Relaxed structures: SiCO4

Hydrostatic pressure was applied to SiCO4. The atoms and the lattice relaxed at each pressure.

SiCO4 (Cmmm), unstable to distortion according to a learned potential, relaxed in PBE+D3(BJ) (Quantum ESPRESSO):
{"group": "Cmmm", "cell": {"a": 6.061, "b": 6.364, "c": 2.405}, "sites": [["C", "2c", 0, 0.5, 0.5], ["O", "4g", 0.1676, 0.5, 0], ["O", "4j", 0, 0.1816, 0.5], ["Si", "2a", 0, 0, 0]]}

SiCO4 (Cmmm), at 1 GPa, relaxed in PBE+D3(BJ) (Quantum ESPRESSO):
{"group": "Cmmm", "cell": {"a": 6.022, "b": 6.297, "c": 2.41}, "sites": [["C", "2c", 0, 0.5, 0.5], ["O", "4g", 0.1688, 0.5, 0], ["O", "4j", 0, 0.1833, 0.5], ["Si", "2a", 0, 0, 0]]}

SiCO4 (Cmmm), at 3 GPa, relaxed in PBE+D3(BJ) (Quantum ESPRESSO):
{"group": "Cmmm", "cell": {"a": 5.958, "b": 6.182, "c": 2.42}, "sites": [["C", "2c", 0, 0.5, 0.5], ["O", "4g", 0.1709, 0.5, 0], ["O", "4j", 0, 0.1865, 0.5], ["Si", "2a", 0, 0, 0]]}
